Relaxed structures: LaZrPd2Sb2

In LaZrPd2Sb2, every Pd atom was replaced by Cu, Zn or Ag. Each began in the structure of LaZrPd2Sb2, and the atoms and the lattice relaxed within its symmetry.

LaZrPd2Sb2 (P-3m1), relaxed in BEEF-vdW (VASP):
{"group": "P-3m1", "cell": {"a": 4.647, "c": 7.394}, "sites": [["La", "1a", 0, 0, 0], ["Pd", "2d", "1/3", "2/3", 0.3385], ["Sb", "2d", "1/3", "2/3", 0.7397], ["Zr", "1b", 0, 0, 0.5]]}

LaZrPd2Sb2 (P-3m1), relaxed in AM05 (VASP):
{"group": "P-3m1", "cell": {"a": 4.559, "c": 7.267}, "sites": [["La", "1a", 0, 0, 0], ["Pd", "2d", "1/3", "2/3", 0.3365], ["Sb", "2d", "1/3", "2/3", 0.7369], ["Zr", "1b", 0, 0, 0.5]]}

LaZrPd2Sb2 (P-3m1), relaxed in HSE06 (our DFT code):
{"group": "P-3m1", "cell": {"a": 4.587, "c": 7.38}, "sites": [["La", "1a", 0, 0, 0], ["Pd", "2d", "1/3", "2/3", 0.3419], ["Sb", "2d", "1/3", "2/3", 0.7368], ["Zr", "1b", 0, 0, 0.5]]}

LaZrCu2Sb2 (P-3m1), relaxed in PBEsol (our DFT code):
{"group": "P-3m1", "cell": {"a": 4.261, "c": 8.052}, "sites": [["Cu", "2d", "1/3", "2/3", 0.3147], ["La", "1a", 0, 0, 0], ["Sb", "2d", "1/3", "2/3", 0.7388], ["Zr", "1b", 0, 0, 0.5]]}

LaZrCu2Sb2 (P-3m1), relaxed in BEEF-vdW (VASP):
{"group": "P-3m1", "cell": {"a": 4.357, "c": 8.113}, "sites": [["Cu", "2d", "1/3", "2/3", 0.3189], ["La", "1a", 0, 0, 0], ["Sb", "2d", "1/3", "2/3", 0.7393], ["Zr", "1b", 0, 0, 0.5]]}

LaZrCu2Sb2 (P-3m1), relaxed in AM05 (VASP):
{"group": "P-3m1", "cell": {"a": 4.269, "c": 8.008}, "sites": [["Cu", "2d", "1/3", "2/3", 0.3131], ["La", "1a", 0, 0, 0], ["Sb", "2d", "1/3", "2/3", 0.7378], ["Zr", "1b", 0, 0, 0.5]]}

LaZrCu2Sb2 (P-3m1), relaxed in r2SCAN+SOC (our DFT code):
{"group": "P-3m1", "cell": {"a": 4.275, "c": 8.279}, "sites": [["Cu", "2d", "1/3", "2/3", 0.3165], ["La", "1a", 0, 0, 0], ["Sb", "2d", "1/3", "2/3", 0.7386], ["Zr", "1b", 0, 0, 0.5]]}

LaZrCu2Sb2 (P-3m1), relaxed in HSE06 (our DFT code):
{"group": "P-3m1", "cell": {"a": 4.295, "c": 8.162}, "sites": [["Cu", "2d", "1/3", "2/3", 0.3137], ["La", "1a", 0, 0, 0], ["Sb", "2d", "1/3", "2/3", 0.7369], ["Zr", "1b", 0, 0, 0.5]]}

LaZrZn2Sb2 (P-3m1), unstable to distortion according to a learned potential, relaxed in PBEsol (our DFT code):
{"group": "P-3m1", "cell": {"a": 4.346, "c": 8.222}, "sites": [["La", "1a", 0, 0, 0], ["Sb", "2d", "1/3", "2/3", 0.7537], ["Zn", "2d", "1/3", "2/3", 0.3292], ["Zr", "1b", 0, 0, 0.5]]}

LaZrZn2Sb2 (P-3m1), unstable to distortion according to a learned potential, relaxed in AM05 (VASP) (doubtful: it relaxed to a cell whose proportions differ from the given one's by over 8%):
{"group": "P-3m1", "cell": {"a": 4.366, "c": 8.115}, "sites": [["La", "1a", 0, 0, 0], ["Sb", "2d", "1/3", "2/3", 0.7513], ["Zn", "2d", "1/3", "2/3", 0.3243], ["Zr", "1b", 0, 0, 0.5]]}

LaZrZn2Sb2 (P-3m1), unstable to distortion according to a learned potential, relaxed in r2SCAN+SOC (our DFT code):
{"group": "P-3m1", "cell": {"a": 4.319, "c": 8.724}, "sites": [["La", "1a", 0, 0, 0], ["Sb", "2d", "1/3", "2/3", 0.7598], ["Zn", "2d", "1/3", "2/3", 0.3389], ["Zr", "1b", 0, 0, 0.5]]}

LaZrZn2Sb2 (P-3m1), unstable to distortion according to a learned potential, relaxed in HSE06 (our DFT code):
{"group": "P-3m1", "cell": {"a": 4.366, "c": 8.469}, "sites": [["La", "1a", 0, 0, 0], ["Sb", "2d", "1/3", "2/3", 0.7563], ["Zn", "2d", "1/3", "2/3", 0.3343], ["Zr", "1b", 0, 0, 0.5]]}

LaZrAg2Sb2 (P-3m1), unstable to distortion according to a learned potential, relaxed in PBEsol (our DFT code):
{"group": "P-3m1", "cell": {"a": 4.641, "c": 7.372}, "sites": [["Ag", "2d", "1/3", "2/3", 0.314], ["La", "1a", 0, 0, 0], ["Sb", "2d", "1/3", "2/3", 0.7446], ["Zr", "1b", 0, 0, 0.5]]}

LaZrAg2Sb2 (P-3m1), unstable to distortion according to a learned potential, relaxed in AM05 (VASP):
{"group": "P-3m1", "cell": {"a": 4.646, "c": 7.338}, "sites": [["Ag", "2d", "1/3", "2/3", 0.3123], ["La", "1a", 0, 0, 0], ["Sb", "2d", "1/3", "2/3", 0.7434], ["Zr", "1b", 0, 0, 0.5]]}

LaZrAg2Sb2 (P-3m1), unstable to distortion according to a learned potential, relaxed in r2SCAN+SOC (our DFT code):
{"group": "P-3m1", "cell": {"a": 4.651, "c": 7.66}, "sites": [["Ag", "2d", "1/3", "2/3", 0.3194], ["La", "1a", 0, 0, 0], ["Sb", "2d", "1/3", "2/3", 0.7463], ["Zr", "1b", 0, 0, 0.5]]}

LaZrAg2Sb2 (P-3m1), unstable to distortion according to a learned potential, relaxed in HSE06 (our DFT code):
{"group": "P-3m1", "cell": {"a": 4.622, "c": 7.698}, "sites": [["Ag", "2d", "1/3", "2/3", 0.3126], ["La", "1a", 0, 0, 0], ["Sb", "2d", "1/3", "2/3", 0.7444], ["Zr", "1b", 0, 0, 0.5]]}

LaZrCu2Sb2 (P-3m1), held on the lattice of LaZrPd2Sb2, relaxed in r2SCAN (our DFT code):
{"group": "P-3m1", "cell": {"a": 4.586, "c": 7.467}, "sites": [["Cu", "2d", "1/3", "2/3", 0.3322], ["La", "1a", 0, 0, 0], ["Sb", "2d", "1/3", "2/3", 0.7328], ["Zr", "1b", 0, 0, 0.5]]}

LaZrCu2Sb2 (P-3m1), held on the lattice of LaZrPd2Sb2, relaxed in PBEsol (our DFT code):
{"group": "P-3m1", "cell": {"a": 4.558, "c": 7.288}, "sites": [["Cu", "2d", "1/3", "2/3", 0.3278], ["La", "1a", 0, 0, 0], ["Sb", "2d", "1/3", "2/3", 0.7331], ["Zr", "1b", 0, 0, 0.5]]}

LaZrCu2Sb2 (P-3m1), held on the lattice of LaZrPd2Sb2, relaxed in AM05 (VASP):
{"group": "P-3m1", "cell": {"a": 4.559, "c": 7.267}, "sites": [["Cu", "2d", "1/3", "2/3", 0.3263], ["La", "1a", 0, 0, 0], ["Sb", "2d", "1/3", "2/3", 0.7329], ["Zr", "1b", 0, 0, 0.5]]}

LaZrCu2Sb2 (P-3m1), held on the lattice of LaZrPd2Sb2, relaxed in r2SCAN+SOC (our DFT code):
{"group": "P-3m1", "cell": {"a": 4.585, "c": 7.468}, "sites": [["Cu", "2d", "1/3", "2/3", 0.332], ["La", "1a", 0, 0, 0], ["Sb", "2d", "1/3", "2/3", 0.7329], ["Zr", "1b", 0, 0, 0.5]]}

LaZrCu2Sb2 (P-3m1), held on the lattice of LaZrPd2Sb2, relaxed in HSE06 (our DFT code):
{"group": "P-3m1", "cell": {"a": 4.587, "c": 7.379}, "sites": [["Cu", "2d", "1/3", "2/3", 0.3281], ["La", "1a", 0, 0, 0], ["Sb", "2d", "1/3", "2/3", 0.733], ["Zr", "1b", 0, 0, 0.5]]}
